Relaxed structures: MoWO5

The Mo and W atoms of MoWO5 were arranged in different patterns on the sites that they share. All patterns used one cell of 14 atoms with 4 of these sites, and the atoms and the lattice relaxed.

MoWO5 (Fmm2), relaxed in PBEsol (Quantum ESPRESSO):
{"group": "Fmm2", "cell": {"a": 7.376, "b": 7.385, "c": 9.036}, "sites": [["Mo", "4a", 0, 0, 0.2064], ["O", "4a", 0, 0, 0.001], ["O", "8c", 0, 0.2458, 0.7432], ["O", "8d", 0.2486, 0, 0.2543], ["W", "4a", 0, 0, 0.7977]]}
